Sn3TeSe3S2 (R3)

Sn3TeSe3S2 was derived from PtSe2 (P-3m1) by replacing 33.3% of the Se by S in an ordered pattern, then replacing 25% of the Se by Te in an ordered pattern, then replacing Pt by Sn.

Method
We optimised the atoms and lattice with plane-wave PBEsol in VASP, keeping the symmetry. We then ran the hybrid HSE06 (VASP) on the result.

Computing times, on virtual CPUs of a shared server
Method | k-points | One run
PBEsol (VASP) | 6×6×6 | not given
r2SCAN (VASP) | 6×6×6 | not given
r2SCAN (GPAW) | 6×6×6 | 8.1 min on 8 CPUs
HSE06 (VASP) | 3×3×3 | not given
One run is the wall time to compute the 9-atom cell from scratch, at fixed geometry with those k-points, plus any analysis of its bands, orbitals and charges, which differs between methods.

The HSE06 k-mesh misses a band edge, which was reached by a step of 0.39 eV along the PBEsol bands. Spin-orbit coupling is left out of the properties listed below, though the crystal holds Te. The formation energy's elemental references include the S8 molecule.

Structure
The crystal is trigonal (R3). Its primitive cell in extended XYZ format, in Å:
9
Lattice="-3.8115 0 -6.1991 1.9057 3.3008 -6.1991 1.9057 -3.3008 -6.1991" pbc="T T T"
S 0 -2.201 -7.644
S 1.906 1.1 -7.633
Te -1.906 1.1 -8.043
Se -1.89 -1.125 -10.814
Se 1.876 -1.102 -10.814
Se 0.014 2.227 -10.814
Sn 1.852 3.27 -6.209
Sn 0.053 -0.031 -6.209
Sn 0 0.062 -12.408

Properties
Property | PBEsol | HSE06
Band gap (eV) | 0.33 | 1.00
Formation energy (eV/atom) | −0.325 | n/a
Volume per atom (Å³) | 26.00 | n/a

In PBEsol the gap is indirect; the valence edge is mainly Se p and Te p; the conduction edge is mainly Sn s and Se p. r2SCAN in the program VASP disagrees on the volume per atom, giving 28.10 Å³. r2SCAN in the program GPAW disagrees on the volume per atom, giving 27.88 Å³. Local-orbital RPBE in the program SIESTA has no result, as it relaxes the parent to another structure.

Stability
At 0 K, the machine-learned potential PET-OMAD-S finds no imaginary vibration in a supercell of 72 atoms.